Relaxed structures: ZnTiO3

In ZnTiO3, one Ti atom in 8 was replaced by Na or Mg. All runs used one cell of 40 atoms, in which the atoms and the lattice relaxed.

Na substituting for Ti in ZnTiO3 (R-3), 1 in 8, spin-polarized, relaxed in r2SCAN:
40
Lattice="5.103 -2.9465 4.6633 -5.1038 -2.9465 4.6642 0.0004 -5.8942 -4.6645" pbc="T T T"
Zn 0.002 -5.896 -2.72
O 0.87 -7.177 -1.07
O -1.54 -6.006 -1.071
O 0.678 -4.506 -1.071
Ti 2.53 -7.395 -0.252
Ti -2.557 -7.336 -0.253
Ti 0.037 -2.959 -0.252
Ti 0.004 -5.897 0.309
O 1.889 -8.809 1.079
O -3.281 -8.726 1.113
O 4.095 -7.323 1.112
O -3.463 -6.074 1.077
O 1.583 -2.805 1.079
O -0.806 -1.637 1.115
O -1.006 -7.235 1.162
O 1.666 -6.101 1.163
O -0.65 -4.354 1.163
Zn 0.032 -8.839 1.885
Zn -2.558 -4.45 1.878
Zn 2.536 -4.4 1.88
Zn -2.597 -7.42 2.714
Zn 2.62 -7.384 2.716
Zn -0.017 -2.882 2.716
O 0.806 -7.854 3.433
O -2.101 -5.612 3.433
O 1.3 -4.217 3.434
O 0.829 -10.201 3.532
O -4.137 -4.463 3.535
O 3.314 -3.027 3.534
O -1.639 -8.92 3.646
O 3.442 -5.805 3.647
O -1.795 -2.962 3.648
Na 0.001 -5.894 4.119
Ti -0.067 -8.823 4.986
Ti 2.573 -4.492 4.988
Ti -2.499 -4.371 4.988
O -0.755 -7.371 5.83
O 1.659 -5.815 5.828
O -0.896 -4.5 5.83
Zn 0.003 -5.897 7.111

Na substituting for Ti in ZnTiO3 (R-3), 1 in 8, spin-polarized, relaxed in PBEsol:
40
Lattice="5.0911 -2.9402 4.6175 -5.0886 -2.9393 4.6154 -0.0005 -5.8808 -4.6172" pbc="T T T"
Zn 0 -5.883 -2.725
O 0.885 -7.158 -1.081
O -1.54 -6.009 -1.084
O 0.666 -4.483 -1.083
Ti 2.558 -7.377 -0.271
Ti -2.567 -7.349 -0.276
Ti 0.018 -2.928 -0.27
Ti 0.004 -5.885 0.288
O 1.868 -8.775 1.066
O -3.254 -8.715 1.101
O 4.084 -7.287 1.102
O -0.989 -7.237 1.132
O -3.432 -6.051 1.063
O 1.673 -6.065 1.131
O -0.672 -4.346 1.131
O 1.575 -2.821 1.068
O -0.82 -1.644 1.1
Zn 0.013 -8.807 1.929
Zn -2.532 -4.426 1.925
Zn 2.53 -4.413 1.928
Zn -2.591 -7.374 2.678
Zn 2.591 -7.385 2.682
Zn 0.012 -2.888 2.682
O 0.806 -7.79 3.419
O -2.057 -5.621 3.418
O 1.257 -4.233 3.42
O 0.835 -10.248 3.515
O -4.183 -4.423 3.515
O 3.367 -2.982 3.517
O -1.602 -8.872 3.577
O 3.397 -5.781 3.581
O -1.78 -2.995 3.579
Na 0.001 -5.881 4.074
Ti -0.035 -8.763 4.911
Ti 2.518 -4.475 4.911
Ti -2.473 -4.404 4.915
O -0.766 -7.346 5.799
O 1.658 -5.818 5.798
O -0.878 -4.48 5.797
Zn 0.006 -5.883 7.089

Na substituting for Ti in ZnTiO3 (R-3), 1 in 8, spin-polarized, relaxed in r2SCAN+D3(BJ):
40
Lattice="5.0882 -2.9377 4.6365 -5.0901 -2.9385 4.6382 0.0003 -5.8746 -4.6364" pbc="T T T"
Zn 0.003 -5.877 -2.7
O 0.867 -7.155 -1.067
O -1.535 -5.988 -1.067
O 0.676 -4.49 -1.07
Ti 2.527 -7.368 -0.252
Ti -2.553 -7.316 -0.252
Ti 0.034 -2.947 -0.252
Ti 0.003 -5.879 0.309
O 1.883 -8.777 1.08
O -3.273 -8.699 1.107
O 4.085 -7.302 1.105
O -3.449 -6.055 1.079
O 1.575 -2.8 1.078
O -0.805 -1.631 1.107
O -1 -7.218 1.16
O 1.666 -6.076 1.158
O -0.656 -4.339 1.158
Zn 0.029 -8.813 1.884
Zn -2.551 -4.434 1.883
Zn 2.531 -4.386 1.885
Zn -2.588 -7.395 2.7
Zn 2.61 -7.362 2.701
Zn -0.018 -2.877 2.701
O 0.806 -7.82 3.42
O -2.085 -5.602 3.42
O 1.282 -4.211 3.421
O 0.823 -10.167 3.508
O -4.129 -4.444 3.511
O 3.308 -3.02 3.508
O -1.629 -8.892 3.616
O 3.428 -5.782 3.616
O -1.795 -2.959 3.615
Na 0.001 -5.878 4.093
Ti -0.063 -8.791 4.959
Ti 2.558 -4.477 4.96
Ti -2.491 -4.365 4.959
O -0.758 -7.342 5.796
O 1.651 -5.802 5.797
O -0.888 -4.489 5.794
Zn 0.001 -5.879 7.075

Mg substituting for Ti in ZnTiO3 (R-3), 1 in 8, spin-polarized, relaxed in r2SCAN:
{"group": "R3", "cell": {"a": 10.153, "c": 13.836}, "sites": [["Mg", "3a", 0, 0, 0.6435], ["O", "9b", 0.0035, 0.8437, 0.7475], ["O", "9b", 0.0054, 0.3225, 0.0779], ["O", "9b", 0.0104, 0.8234, 0.0798], ["O", "9b", 0.0159, 0.6748, 0.5884], ["O", "9b", 0.0247, 0.1913, 0.5832], ["O", "9b", 0.1593, 0.012, 0.2544], ["O", "9b", 0.161, 0.4886, 0.5881], ["O", "9b", 0.1745, 0.1552, 0.4135], ["Ti", "3a", 0, 0, 0.3539], ["Ti", "9b", 0.0033, 0.5003, 0.6462], ["Ti", "9b", 0.006, 0.5049, 0.3544], ["Zn", "3a", 0, 0, 0.1377], ["Zn", "3a", 0, 0, 0.853], ["Zn", "9b", 0.0011, 0.4992, 0.8613], ["Zn", "9b", 0.0038, 0.5023, 0.1428]]}

Mg substituting for Ti in ZnTiO3 (R-3), 1 in 8, spin-polarized, relaxed in PBEsol:
{"group": "R3", "cell": {"a": 10.135, "c": 13.792}, "sites": [["Mg", "3a", 0, 0, 0.6425], ["O", "9b", 0.0038, 0.8439, 0.748], ["O", "9b", 0.0058, 0.3225, 0.078], ["O", "9b", 0.0104, 0.8235, 0.0799], ["O", "9b", 0.0155, 0.6745, 0.5886], ["O", "9b", 0.025, 0.1924, 0.5831], ["O", "9b", 0.1591, 0.0119, 0.2542], ["O", "9b", 0.1615, 0.489, 0.5885], ["O", "9b", 0.1749, 0.155, 0.4132], ["Ti", "3a", 0, 0, 0.3534], ["Ti", "9b", 0.003, 0.5003, 0.6465], ["Ti", "9b", 0.0059, 0.5044, 0.3541], ["Zn", "3a", 0, 0, 0.1374], ["Zn", "3a", 0, 0, 0.8528], ["Zn", "9b", 0.001, 0.499, 0.8615], ["Zn", "9b", 0.004, 0.5024, 0.1425]]}

Mg substituting for Ti in ZnTiO3 (R-3), 1 in 8, spin-polarized, relaxed in r2SCAN+D3(BJ):
{"group": "R3", "cell": {"a": 10.124, "c": 13.768}, "sites": [["Mg", "3a", 0, 0, 0.6434], ["O", "9b", 0.0031, 0.8438, 0.7475], ["O", "9b", 0.0057, 0.3228, 0.0782], ["O", "9b", 0.0104, 0.8234, 0.08], ["O", "9b", 0.016, 0.675, 0.5881], ["O", "9b", 0.0244, 0.191, 0.5832], ["O", "9b", 0.1592, 0.0119, 0.2541], ["O", "9b", 0.1612, 0.4884, 0.588], ["O", "9b", 0.1747, 0.1555, 0.4135], ["Ti", "3a", 0, 0, 0.3539], ["Ti", "9b", 0.0032, 0.5004, 0.6461], ["Ti", "9b", 0.0061, 0.5047, 0.3545], ["Zn", "3a", 0, 0, 0.1378], ["Zn", "3a", 0, 0, 0.8529], ["Zn", "9b", 0.0011, 0.4992, 0.8612], ["Zn", "9b", 0.0037, 0.5023, 0.1429]]}
